Relaxed structures: GaP

In GaP, every Ga atom was replaced by B, Al or In. Each began in the structure of GaP, and the atoms and the lattice relaxed within its symmetry.

AlP (P63mc), held on the lattice of GaP, relaxed in PBEsol (Quantum ESPRESSO):
{"group": "P6_3mc", "cell": {"a": 3.832, "c": 6.313}, "sites": [["Al", "2b", "1/3", "2/3", 0.0001], ["P", "2b", "1/3", "2/3", 0.6259]]}
